Relaxed structures: Y2Pt2Sn

In Y2Pt2Sn, a fraction x of the Sn atoms was replaced by Ga. Every composition used one cell of 10 atoms with 2 of these sites, and the atoms and the lattice relaxed.

Y2Pt2Sn (P4/mbm), relaxed in PBEsol (VASP):
{"group": "P4/mbm", "cell": {"a": 7.646, "c": 3.653}, "sites": [["Pt", "4h", 0.1289, 0.3711, 0.5], ["Sn", "2b", 0, 0, 0.5], ["Y", "4g", 0.1714, 0.6714, 0]]}

Y4Pt4GaSn (P4/m), relaxed in PBEsol (VASP):
{"group": "P4/m", "cell": {"a": 7.535, "c": 3.69}, "sites": [["Ga", "1b", 0, 0, 0.5], ["Pt", "4k", 0.129, 0.3689, 0.5], ["Sn", "1d", 0.5, 0.5, 0.5], ["Y", "4j", 0.1658, 0.6795, 0]]}

Y2Pt2Ga (P4/mbm), unstable to distortion according to a learned potential, relaxed in PBEsol (VASP):
{"group": "P4/mbm", "cell": {"a": 7.413, "c": 3.732}, "sites": [["Ga", "2b", 0, 0, 0.5], ["Pt", "4h", 0.132, 0.368, 0.5], ["Y", "4g", 0.1727, 0.6727, 0]]}
